Relaxed structures: In5Ga3Te4Se4

In In5Ga3Te4Se4, one Se atom in 12 (site 2 of 4) was replaced by P, As or I. All runs used one cell of 48 atoms, in which the atoms and the lattice relaxed.

In5Ga3Te4Se4 (P3m1), relaxed in r2SCAN+D3(BJ):
{"group": "P3m1", "cell": {"a": 4.071, "c": 34.205}, "sites": [["Ga", "1b", "1/3", "2/3", 0.1736], ["Ga", "1b", "1/3", "2/3", 0.6564], ["Ga", "1c", "2/3", "1/3", 0.4215], ["In", "1b", "1/3", "2/3", 0.0973], ["In", "1b", "1/3", "2/3", 0.5801], ["In", "1c", "2/3", "1/3", 0.3452], ["In", "1c", "2/3", "1/3", 0.8273], ["In", "1c", "2/3", "1/3", 0.9084], ["Se", "1b", "1/3", "2/3", 0.4512], ["Se", "1b", "1/3", "2/3", 0.7911], ["Se", "1c", "2/3", "1/3", 0.2034], ["Se", "1c", "2/3", "1/3", 0.5441], ["Te", "1b", "1/3", "2/3", 0.3013], ["Te", "1b", "1/3", "2/3", 0.9525], ["Te", "1c", "2/3", "1/3", 0.0533], ["Te", "1c", "2/3", "1/3", 0.6932]]}

In5Ga3Te4Se4 (P3m1), relaxed in rVV10:
{"group": "P3m1", "cell": {"a": 4.173, "c": 33.929}, "sites": [["Ga", "1b", "1/3", "2/3", 0.4226], ["Ga", "1c", "2/3", "1/3", 0.1749], ["Ga", "1c", "2/3", "1/3", 0.6574], ["In", "1b", "1/3", "2/3", 0.344], ["In", "1b", "1/3", "2/3", 0.8261], ["In", "1b", "1/3", "2/3", 0.9096], ["In", "1c", "2/3", "1/3", 0.0963], ["In", "1c", "2/3", "1/3", 0.5789], ["Se", "1b", "1/3", "2/3", 0.2054], ["Se", "1b", "1/3", "2/3", 0.5422], ["Se", "1c", "2/3", "1/3", 0.4531], ["Se", "1c", "2/3", "1/3", 0.7891], ["Te", "1b", "1/3", "2/3", 0.0514], ["Te", "1b", "1/3", "2/3", 0.6951], ["Te", "1c", "2/3", "1/3", 0.2993], ["Te", "1c", "2/3", "1/3", 0.9545]]}

P substituting for Se (site 2 of 4) in In5Ga3Te4Se4 (P3m1), 1 in 12, spin-polarized, relaxed in r2SCAN+D3(BJ):
{"group": "P31m", "cell": {"a": 7.053, "c": 33.902}, "sites": [["Ga", "1a", 0, 0, 0.1754], ["Ga", "1a", 0, 0, 0.6545], ["Ga", "2b", "1/3", "2/3", 0.1754], ["Ga", "2b", "1/3", "2/3", 0.6545], ["Ga", "3c", 0, 0.3149, 0.4245], ["In", "1a", 0, 0, 0.0985], ["In", "1a", 0, 0, 0.5775], ["In", "2b", "1/3", "2/3", 0.0984], ["In", "2b", "1/3", "2/3", 0.5773], ["In", "3c", 0, 0.3323, 0.347], ["In", "3c", 0, 0.3333, 0.9084], ["In", "3c", 0, 0.3333, 0.8265], ["P", "1a", 0, 0, 0.4514], ["Se", "1a", 0, 0, 0.7899], ["Se", "2b", "1/3", "2/3", 0.4498], ["Se", "2b", "1/3", "2/3", 0.79], ["Se", "3c", 0, 0.3329, 0.5413], ["Se", "3c", 0, 0.3335, 0.2053], ["Te", "1a", 0, 0, 0.3022], ["Te", "1a", 0, 0, 0.9528], ["Te", "2b", "1/3", "2/3", 0.3029], ["Te", "2b", "1/3", "2/3", 0.9528], ["Te", "3c", 0, 0.3333, 0.054], ["Te", "3c", 0, 0.3334, 0.6916]]}

P substituting for Se (site 2 of 4) in In5Ga3Te4Se4 (P3m1), 1 in 12, spin-polarized, relaxed in rVV10:
{"group": "P31m", "cell": {"a": 7.224, "c": 33.767}, "sites": [["Ga", "1a", 0, 0, 0.1762], ["Ga", "1a", 0, 0, 0.6561], ["Ga", "2b", "1/3", "2/3", 0.1761], ["Ga", "2b", "1/3", "2/3", 0.6559], ["Ga", "3c", 0, 0.3127, 0.4254], ["In", "1a", 0, 0, 0.0971], ["In", "1a", 0, 0, 0.5771], ["In", "2b", "1/3", "2/3", 0.0971], ["In", "2b", "1/3", "2/3", 0.5768], ["In", "3c", 0, 0.3324, 0.3457], ["In", "3c", 0, 0.3333, 0.8256], ["In", "3c", 0, 0.3333, 0.9094], ["P", "1a", 0, 0, 0.4534], ["Se", "1a", 0, 0, 0.7884], ["Se", "2b", "1/3", "2/3", 0.4508], ["Se", "2b", "1/3", "2/3", 0.7884], ["Se", "3c", 0, 0.3326, 0.5401], ["Se", "3c", 0, 0.3335, 0.2067], ["Te", "1a", 0, 0, 0.3002], ["Te", "1a", 0, 0, 0.9546], ["Te", "2b", "1/3", "2/3", 0.301], ["Te", "2b", "1/3", "2/3", 0.9546], ["Te", "3c", 0, 0.3333, 0.0519], ["Te", "3c", 0, 0.3335, 0.6938]]}

As substituting for Se (site 2 of 4) in In5Ga3Te4Se4 (P3m1), 1 in 12, spin-polarized, relaxed in r2SCAN+D3(BJ):
{"group": "P31m", "cell": {"a": 7.067, "c": 33.914}, "sites": [["As", "1a", 0, 0, 0.4533], ["Ga", "1a", 0, 0, 0.1749], ["Ga", "1a", 0, 0, 0.6553], ["Ga", "2b", "1/3", "2/3", 0.1749], ["Ga", "2b", "1/3", "2/3", 0.6552], ["Ga", "3c", 0, 0.3227, 0.4237], ["In", "1a", 0, 0, 0.0979], ["In", "1a", 0, 0, 0.5783], ["In", "2b", "1/3", "2/3", 0.0979], ["In", "2b", "1/3", "2/3", 0.5781], ["In", "3c", 0, 0.3331, 0.9085], ["In", "3c", 0, 0.3332, 0.8267], ["In", "3c", 0, 0.3343, 0.3462], ["Se", "1a", 0, 0, 0.7903], ["Se", "2b", "1/3", "2/3", 0.4495], ["Se", "2b", "1/3", "2/3", 0.7903], ["Se", "3c", 0, 0.3328, 0.5422], ["Se", "3c", 0, 0.3334, 0.2047], ["Te", "1a", 0, 0, 0.3022], ["Te", "1a", 0, 0, 0.9529], ["Te", "2b", "1/3", "2/3", 0.3018], ["Te", "2b", "1/3", "2/3", 0.9528], ["Te", "3c", 0, 0.3334, 0.0537], ["Te", "3c", 0, 0.3335, 0.6922]]}

As substituting for Se (site 2 of 4) in In5Ga3Te4Se4 (P3m1), 1 in 12, spin-polarized, relaxed in rVV10:
{"group": "P31m", "cell": {"a": 7.238, "c": 33.797}, "sites": [["As", "1a", 0, 0, 0.4554], ["Ga", "1a", 0, 0, 0.1758], ["Ga", "1a", 0, 0, 0.6569], ["Ga", "2b", "1/3", "2/3", 0.1758], ["Ga", "2b", "1/3", "2/3", 0.6564], ["Ga", "3c", 0, 0.3216, 0.4245], ["In", "1a", 0, 0, 0.0968], ["In", "1a", 0, 0, 0.5781], ["In", "2b", "1/3", "2/3", 0.0968], ["In", "2b", "1/3", "2/3", 0.5774], ["In", "3c", 0, 0.3332, 0.9095], ["In", "3c", 0, 0.3333, 0.8258], ["In", "3c", 0, 0.3346, 0.3449], ["Se", "1a", 0, 0, 0.7887], ["Se", "2b", "1/3", "2/3", 0.4505], ["Se", "2b", "1/3", "2/3", 0.7887], ["Se", "3c", 0, 0.3319, 0.5408], ["Se", "3c", 0, 0.3334, 0.2062], ["Te", "1a", 0, 0, 0.3004], ["Te", "1a", 0, 0, 0.9546], ["Te", "2b", "1/3", "2/3", 0.2999], ["Te", "2b", "1/3", "2/3", 0.9545], ["Te", "3c", 0, 0.3333, 0.0518], ["Te", "3c", 0, 0.3339, 0.6943]]}

I substituting for Se (site 2 of 4) in In5Ga3Te4Se4 (P3m1), 1 in 12, relaxed in r2SCAN+D3(BJ):
{"group": "P31m", "cell": {"a": 7.114, "c": 34.196}, "sites": [["Ga", "1a", 0, 0, 0.1728], ["Ga", "1a", 0, 0, 0.6584], ["Ga", "2b", "1/3", "2/3", 0.1729], ["Ga", "2b", "1/3", "2/3", 0.6582], ["Ga", "3c", 0, 0.3881, 0.4195], ["I", "1a", 0, 0, 0.4468], ["In", "1a", 0, 0, 0.0964], ["In", "1a", 0, 0, 0.582], ["In", "2b", "1/3", "2/3", 0.0964], ["In", "2b", "1/3", "2/3", 0.5817], ["In", "3c", 0, 0.3333, 0.9089], ["In", "3c", 0, 0.3333, 0.8276], ["In", "3c", 0, 0.3505, 0.3433], ["Se", "1a", 0, 0, 0.7919], ["Se", "2b", "1/3", "2/3", 0.4539], ["Se", "2b", "1/3", "2/3", 0.7919], ["Se", "3c", 0, 0.3328, 0.2018], ["Se", "3c", 0, 0.3329, 0.5462], ["Te", "1a", 0, 0, 0.3064], ["Te", "1a", 0, 0, 0.9523], ["Te", "2b", "1/3", "2/3", 0.2974], ["Te", "2b", "1/3", "2/3", 0.9523], ["Te", "3c", 0, 0.3334, 0.0528], ["Te", "3c", 0, 0.3336, 0.6944]]}

I substituting for Se (site 2 of 4) in In5Ga3Te4Se4 (P3m1), 1 in 12, relaxed in rVV10:
{"group": "P31m", "cell": {"a": 7.274, "c": 34.059}, "sites": [["Ga", "1a", 0, 0, 0.1737], ["Ga", "1a", 0, 0, 0.6594], ["Ga", "2b", "1/3", "2/3", 0.1735], ["Ga", "2b", "1/3", "2/3", 0.6593], ["Ga", "3c", 0, 0.3872, 0.4204], ["I", "1a", 0, 0, 0.4485], ["In", "1a", 0, 0, 0.0953], ["In", "1a", 0, 0, 0.5811], ["In", "2b", "1/3", "2/3", 0.0952], ["In", "2b", "1/3", "2/3", 0.581], ["In", "3c", 0, 0.3333, 0.9099], ["In", "3c", 0, 0.3333, 0.8267], ["In", "3c", 0, 0.3486, 0.342], ["Se", "1a", 0, 0, 0.7902], ["Se", "2b", "1/3", "2/3", 0.4564], ["Se", "2b", "1/3", "2/3", 0.7902], ["Se", "3c", 0, 0.333, 0.2036], ["Se", "3c", 0, 0.3332, 0.5445], ["Te", "1a", 0, 0, 0.3037], ["Te", "1a", 0, 0, 0.9542], ["Te", "2b", "1/3", "2/3", 0.2954], ["Te", "2b", "1/3", "2/3", 0.9542], ["Te", "3c", 0, 0.3333, 0.0509], ["Te", "3c", 0, 0.3335, 0.6964]]}
